Y2Co2SiGe (Imma)

Y2Co2SiGe was built from YCoSi (P4/nmm) by replacing 50% of the Si by Ge in an ordered pattern.

Method
The DFT code relaxed the cell in r2SCAN, with the DFT code's soft PAW datasets, plane waves to 500 eV, Gaussian smearing of 0.1 eV. A copy was also relaxed with the hybrid HSE06, PBEsol and the machine-learned potential PET-OMat-S.

Computing times, on virtual CPUs of a shared AMD EPYC server
Method | k-points | One run
r2SCAN | 6×6×6 | 84 s on 1 CPU
PBEsol | 6×6×6 | 63 s on 1 CPU
r2SCAN+rVV10 | 6×6×6 | 64 s on 1 CPU
HSE06 | 6×6×6 | 73 s on 8 CPUs
HSE12s | 6×6×6 | 1.7 min on 8 CPUs
PET-OMat-S | n/a | under 1 s on 1 CPU
One run is the wall time to compute the 12-atom cell from scratch, at fixed geometry with those k-points, plus any analysis of its bands, orbitals and charges, which differs between methods.

The properties listed below are for a state with no moment on Co. HSE06 tends to make a metal's bands too wide and its moments too large, so a GGA is often nearer to measurement. The density of states is a broadened average over interpolated bands, and can be 20% or more from the value at the Fermi level itself.

Structure
Orthorhombic, Imma (No. 74), with a = 5.579 Å, b = 5.584 Å, c = 13.674 Å
Ge 4e (0, 1/4, 0.6498)
Si 4e (0, 1/4, 0.1584)
Co 8g (1/4, 0.004, 1/4)
Y 4e (0, 1/4, 0.4057), 4e (0, 3/4, 0.0934)

Stability
At 0 K, r2SCAN finds no imaginary vibration at the zone centre. Its r2SCAN energy of mixing from YCoSi and YCoGe in the P4/nmm structure is +5 meV/atom.

Properties
Property | r2SCAN | HSE06 | PBEsol | PET-OMat-S
Formation energy (eV/atom) | −0.673 | −0.616 | −0.768 | −0.709
Volume per atom (Å³) | 17.75 | 17.72 | 17.16 | 17.85
Bulk modulus (GPa) | n/a | 96 | 104 | 87
Density of states within 0.4 eV of E_F (states/eV per atom) | 0.73 | 0.31 | 0.89 | n/a
Shear modulus (GPa) | n/a | 68 | 59 | 53
Debye temperature from elasticity (K) | n/a | 418 | 390 | 370

It has no band gap in r2SCAN, and the states at the Fermi level are mainly Y d and Co d. It has none in HSE06 or HSE12s either.